Relaxed structures: AgAlSiS4

In AgAlSiS4, one Al atom in 5 was replaced by Sn or Pb. All runs used one cell of 35 atoms, in which the atoms and the lattice relaxed.

Sn substituting for Al in AgAlSiS4 (I-4), 1 in 5, spin-polarized, relaxed in r2SCAN (VASP):
{"group": "I-4", "cell": {"a": 12.855, "c": 9.581}, "sites": [["Ag", "2a", 0, 0, 0], ["Ag", "8g", 0.0962, 0.7064, 0.491], ["Al", "8g", 0.1009, 0.6973, 0.0033], ["S", "8g", 0.0427, 0.8448, 0.6635], ["S", "8g", 0.0445, 0.3391, 0.8794], ["S", "8g", 0.058, 0.3668, 0.3582], ["S", "8g", 0.0759, 0.8439, 0.1311], ["S", "8g", 0.2227, 0.2576, 0.6338], ["Si", "2c", 0, 0.5, 0.25], ["Si", "8g", 0.0956, 0.2086, 0.7609], ["Sn", "2b", 0, 0, 0.5]]}

Sn substituting for Al in AgAlSiS4 (I-4), 1 in 5, spin-polarized, relaxed in PBEsol (VASP):
{"group": "I-4", "cell": {"a": 12.607, "c": 9.632}, "sites": [["Ag", "2a", 0, 0, 0], ["Ag", "8g", 0.0956, 0.2939, 0.4934], ["Al", "8g", 0.1012, 0.3024, 0.003], ["S", "8g", 0.0449, 0.6566, 0.8764], ["S", "8g", 0.0477, 0.1556, 0.665], ["S", "8g", 0.0571, 0.6377, 0.3568], ["S", "8g", 0.0712, 0.1549, 0.1332], ["S", "8g", 0.227, 0.7444, 0.6349], ["Si", "2c", 0, 0.5, 0.25], ["Si", "8g", 0.0951, 0.7919, 0.7602], ["Sn", "2b", 0, 0, 0.5]]}

Pb substituting for Al in AgAlSiS4 (I-4), 1 in 5, spin-polarized, relaxed in r2SCAN (VASP):
{"group": "I-4", "cell": {"a": 12.869, "c": 9.612}, "sites": [["Ag", "2a", 0, 0, 0], ["Ag", "8g", 0.0948, 0.708, 0.4903], ["Al", "8g", 0.1012, 0.6968, 0.0041], ["Pb", "2b", 0, 0, 0.5], ["S", "8g", 0.045, 0.3405, 0.8828], ["S", "8g", 0.0457, 0.841, 0.6707], ["S", "8g", 0.0579, 0.3665, 0.3571], ["S", "8g", 0.0776, 0.8443, 0.1301], ["S", "8g", 0.2203, 0.257, 0.6326], ["Si", "2c", 0, 0.5, 0.25], ["Si", "8g", 0.0944, 0.2103, 0.7631]]}

Pb substituting for Al in AgAlSiS4 (I-4), 1 in 5, spin-polarized, relaxed in PBEsol (VASP):
{"group": "I-4", "cell": {"a": 12.626, "c": 9.653}, "sites": [["Ag", "2a", 0, 0, 0], ["Ag", "8g", 0.0943, 0.7075, 0.4928], ["Al", "8g", 0.1015, 0.6972, 0.0038], ["Pb", "2b", 0, 0, 0.5], ["S", "8g", 0.0452, 0.3447, 0.8796], ["S", "8g", 0.0506, 0.8407, 0.6715], ["S", "8g", 0.057, 0.3621, 0.3558], ["S", "8g", 0.0729, 0.8456, 0.1323], ["S", "8g", 0.2246, 0.255, 0.6338], ["Si", "2c", 0, 0.5, 0.25], ["Si", "8g", 0.0938, 0.2098, 0.7621]]}
